Relaxed structures: Mn2SSe

Films of Mn2SSe with (11-20) faces were cut to different thicknesses. Each has the bulk's composition, and bare surfaces. The in-plane lattice was held at the bulk's, and all atoms relaxed.

The (11-20) surface of Mn2SSe (P3m1), 4.0 Å film, spin-polarized, not the ground state, relaxed in PBEsol (Quantum ESPRESSO):
8
Lattice="6.533 0 0 0 6.9823 0 0 0 15.0116" pbc="T T F"
Se 5.59 3.364 6.239
S 2.323 5.912 6.44
Mn 0.149 5.395 7.117
Mn 3.371 3.949 7.15
Mn 3.371 0.458 7.862
Mn 0.149 1.904 7.895
S 2.323 2.42 8.571
Se 5.59 6.855 8.772

The (11-20) surface of Mn2SSe (P3m1), 6.0 Å film, spin-polarized, not the ground state, relaxed in PBEsol (Quantum ESPRESSO):
12
Lattice="6.533 0 0 0 6.9823 0 0 0 17.0233" pbc="T T F"
S 2.432 5.971 6.418
Se 5.446 3.443 6.533
Mn 0.335 5.313 7.046
Mn 3.122 3.96 7.174
Se 5.808 0.052 8.512
S 2.463 2.149 8.512
Mn 0.125 2.535 8.512
Mn 3.234 6.765 8.512
Mn 3.122 3.96 9.849
Mn 0.335 5.313 9.977
Se 5.446 3.443 10.49
S 2.432 5.971 10.605

The (11-20) surface of Mn2SSe (P3m1), 8.0 Å film, spin-polarized, not the ground state, relaxed in PBEsol (Quantum ESPRESSO):
16
Lattice="6.533 0 0 0 6.9823 0 0 0 19.0349" pbc="T T F"
Se 5.706 3.35 6.217
S 2.436 5.882 6.501
Mn 0.209 5.432 6.966
Mn 3.458 3.872 7.061
Mn 6.508 2.356 8.347
Mn 3.071 0.032 8.465
S 2.383 2.354 8.55
Se 5.629 6.978 8.583
Se 5.629 3.487 10.452
S 2.383 5.846 10.485
Mn 3.071 3.523 10.57
Mn 6.508 5.847 10.688
Mn 3.458 0.381 11.974
Mn 0.209 1.941 12.069
S 2.436 2.391 12.534
Se 5.706 6.841 12.818
